Relaxed structures: InO

The amount of Pb in InO was varied, by putting it in place of one In atom in cells of 36, 20 and 8 atoms. In each cell the atoms and the lattice relaxed.

InO (I4/mmm), relaxed in BEEF-vdW (VASP):
{"group": "I4/mmm", "cell": {"a": 3.995, "c": 9.652}, "sites": [["In", "4e", 0, 0, 0.1459], ["O", "4d", 0, 0.5, 0.25]]}

InO (I4/mmm), relaxed in r2SCAN+rVV10 (our DFT code):
{"group": "I4/mmm", "cell": {"a": 3.898, "c": 9.487}, "sites": [["In", "4e", 0, 0, 0.1454], ["O", "4d", 0, 0.5, 0.25]]}

Pb substituting for In in InO (I4/mmm), 5.56% Pb, spin-polarized, relaxed in r2SCAN (our DFT code):
{"group": "I4mm", "cell": {"a": 11.802, "c": 9.614}, "sites": [["In", "2a", 0, 0, 0.4983], ["In", "8c", 0.1687, 0.1687, 0.023], ["In", "8c", 0.169, 0.169, 0.3111], ["In", "8d", 0, 0.3323, 0.5208], ["In", "8d", 0, 0.3345, 0.8149], ["O", "4b", 0, 0.5, 0.4193], ["O", "8d", 0, 0.1688, 0.4094], ["O", "8d", 0, 0.1703, 0.9241], ["O", "16e", 0.1663, 0.3332, 0.4174], ["Pb", "2a", 0, 0, 0.8111]]}

Pb substituting for In in InO (I4/mmm), 5.56% Pb, spin-polarized, relaxed in PBEsol (our DFT code):
{"group": "I4mm", "cell": {"a": 11.801, "c": 9.574}, "sites": [["In", "2a", 0, 0, 0.4993], ["In", "8c", 0.1686, 0.1686, 0.0232], ["In", "8c", 0.169, 0.169, 0.3109], ["In", "8d", 0, 0.3326, 0.5215], ["In", "8d", 0, 0.3346, 0.8141], ["O", "4b", 0, 0.5, 0.4191], ["O", "8d", 0, 0.1688, 0.4104], ["O", "8d", 0, 0.1698, 0.9229], ["O", "16e", 0.1664, 0.3333, 0.4175], ["Pb", "2a", 0, 0, 0.8099]]}

Pb substituting for In in InO (I4/mmm), 5.56% Pb, spin-polarized, relaxed in BEEF-vdW (VASP):
{"group": "I4mm", "cell": {"a": 12.053, "c": 9.757}, "sites": [["In", "2a", 0, 0, 0.4966], ["In", "8c", 0.1686, 0.1686, 0.0227], ["In", "8c", 0.1692, 0.1692, 0.3114], ["In", "8d", 0, 0.3326, 0.5209], ["In", "8d", 0, 0.3345, 0.815], ["O", "4b", 0, 0.5, 0.4191], ["O", "8d", 0, 0.1688, 0.41], ["O", "8d", 0, 0.17, 0.9234], ["O", "16e", 0.1664, 0.3332, 0.4176], ["Pb", "2a", 0, 0, 0.8107]]}

Pb substituting for In in InO (I4/mmm), 5.56% Pb, spin-polarized, relaxed in r2SCAN+rVV10 (our DFT code):
{"group": "I4mm", "cell": {"a": 11.75, "c": 9.594}, "sites": [["In", "2a", 0, 0, 0.4992], ["In", "8c", 0.1687, 0.1687, 0.0233], ["In", "8c", 0.169, 0.169, 0.3106], ["In", "8d", 0, 0.3323, 0.5213], ["In", "8d", 0, 0.3345, 0.8144], ["O", "4b", 0, 0.5, 0.4194], ["O", "8d", 0, 0.1688, 0.4094], ["O", "8d", 0, 0.1702, 0.924], ["O", "16e", 0.1663, 0.3332, 0.4174], ["Pb", "2a", 0, 0, 0.8106]]}

Pb substituting for In in InO (I4/mmm), 10% Pb, spin-polarized, relaxed in r2SCAN (our DFT code):
{"group": "I4", "cell": {"a": 8.807, "c": 9.736}, "sites": [["In", "2a", 0, 0, 0.7722], ["In", "8c", 0.1038, 0.6934, 0.9548], ["In", "8c", 0.1052, 0.6935, 0.2429], ["O", "4b", 0, 0.5, 0.3486], ["O", "8c", 0.0999, 0.2038, 0.8632], ["O", "8c", 0.1009, 0.206, 0.3345], ["Pb", "2a", 0, 0, 0.4492]]}

Pb substituting for In in InO (I4/mmm), 10% Pb, spin-polarized, relaxed in PBEsol (our DFT code):
{"group": "I4", "cell": {"a": 8.815, "c": 9.674}, "sites": [["In", "2a", 0, 0, 0.7693], ["In", "8c", 0.1029, 0.6943, 0.9549], ["In", "8c", 0.1044, 0.6942, 0.2427], ["O", "4b", 0, 0.5, 0.3486], ["O", "8c", 0.1002, 0.2033, 0.8608], ["O", "8c", 0.1007, 0.2052, 0.337], ["Pb", "2a", 0, 0, 0.4512]]}

Pb substituting for In in InO (I4/mmm), 10% Pb, spin-polarized, relaxed in BEEF-vdW (VASP):
{"group": "I4", "cell": {"a": 9.007, "c": 9.865}, "sites": [["In", "2a", 0, 0, 0.7719], ["In", "8c", 0.103, 0.694, 0.9542], ["In", "8c", 0.1043, 0.6943, 0.2432], ["O", "4b", 0, 0.5, 0.3486], ["O", "8c", 0.1, 0.2035, 0.8611], ["O", "8c", 0.1009, 0.2055, 0.3367], ["Pb", "2a", 0, 0, 0.4503]]}

Pb substituting for In in InO (I4/mmm), 10% Pb, spin-polarized, relaxed in r2SCAN+rVV10 (our DFT code):
{"group": "I4", "cell": {"a": 8.766, "c": 9.715}, "sites": [["In", "2a", 0, 0, 0.7713], ["In", "8c", 0.1041, 0.6932, 0.9553], ["In", "8c", 0.1057, 0.6931, 0.2424], ["O", "4b", 0, 0.5, 0.3487], ["O", "8c", 0.0999, 0.2038, 0.8637], ["O", "8c", 0.1007, 0.2059, 0.3341], ["Pb", "2a", 0, 0, 0.4494]]}

Pb substituting for In in InO (I4/mmm), 25% Pb, relaxed in r2SCAN (our DFT code):
8
Lattice="-1.9979 -1.9979 -5.0019 1.9979 1.9979 -5.0019 3.9965 -3.9965 0" pbc="T T T"
In 0 0 -8.505
O 2.037 -4.016 -7.478
O -0.019 -1.959 -7.478
O 4.016 -2.037 -7.478
O 1.959 0.019 -7.478
In 1.998 -1.998 -6.599
Pb 1.998 -1.998 -3.56
In 0 0 -1.444

Pb substituting for In in InO (I4/mmm), 25% Pb, relaxed in PBEsol (our DFT code):
8
Lattice="-2.0006 -2.0006 -4.9597 2.0006 2.0006 -4.9597 4.0021 -4.0021 0" pbc="T T T"
In 0 0 -8.439
O 2.04 -4.021 -7.416
O -0.019 -1.963 -7.416
O 4.021 -2.04 -7.416
O 1.963 0.019 -7.416
In 2.001 -2.001 -6.539
Pb 2.001 -2.001 -3.531
In 0 0 -1.425

Pb substituting for In in InO (I4/mmm), 25% Pb, relaxed in BEEF-vdW (VASP):
8
Lattice="-2.0449 -2.0449 -5.0734 2.0449 2.0449 -5.0734 4.0905 -4.0905 0" pbc="T T T"
In 0 0 -8.619
O 2.084 -4.109 -7.585
O 4.109 -2.084 -7.585
O -0.019 -2.006 -7.585
O 2.006 0.019 -7.585
In 2.045 -2.045 -6.705
Pb 2.045 -2.045 -3.606
In 0 0 -1.463

Pb substituting for In in InO (I4/mmm), 25% Pb, relaxed in LDA (ABINIT):
8
Lattice="-1.9765 -1.9765 -4.9043 1.9765 1.9765 -4.9043 3.9553 -3.9553 0" pbc="T T T"
In 0 0 -8.354
O 2.02 -3.974 -7.331
O 3.974 -2.02 -7.331
O -0.019 -1.935 -7.331
O 1.935 0.019 -7.331
In 1.978 -1.978 -6.459
Pb 1.978 -1.978 -3.5
In 0 0 -1.405

Pb substituting for In in InO (I4/mmm), 25% Pb, relaxed in r2SCAN+rVV10 (our DFT code):
8
Lattice="-1.9875 -1.9875 -4.9897 1.9875 1.9875 -4.9897 3.9762 -3.9762 0" pbc="T T T"
In 0 0 -8.491
O 2.026 -3.995 -7.46
O -0.019 -1.95 -7.46
O 3.995 -2.026 -7.46
O 1.95 0.019 -7.46
In 1.988 -1.988 -6.575
Pb 1.988 -1.988 -3.556
In 0 0 -1.435

Pb substituting for In in InO (I4/mmm), 25% Pb, relaxed in HSE06 (our DFT code):
8
Lattice="-1.9981 -1.9981 -4.993 1.9981 1.9981 -4.993 3.9932 -3.9932 0" pbc="T T T"
In 0 0 -8.483
O 2.031 -4.012 -7.466
O -0.018 -1.962 -7.466
O 4.012 -2.031 -7.466
O 1.962 0.018 -7.466
In 1.997 -1.997 -6.593
Pb 1.997 -1.997 -3.547
In 0 0 -1.444
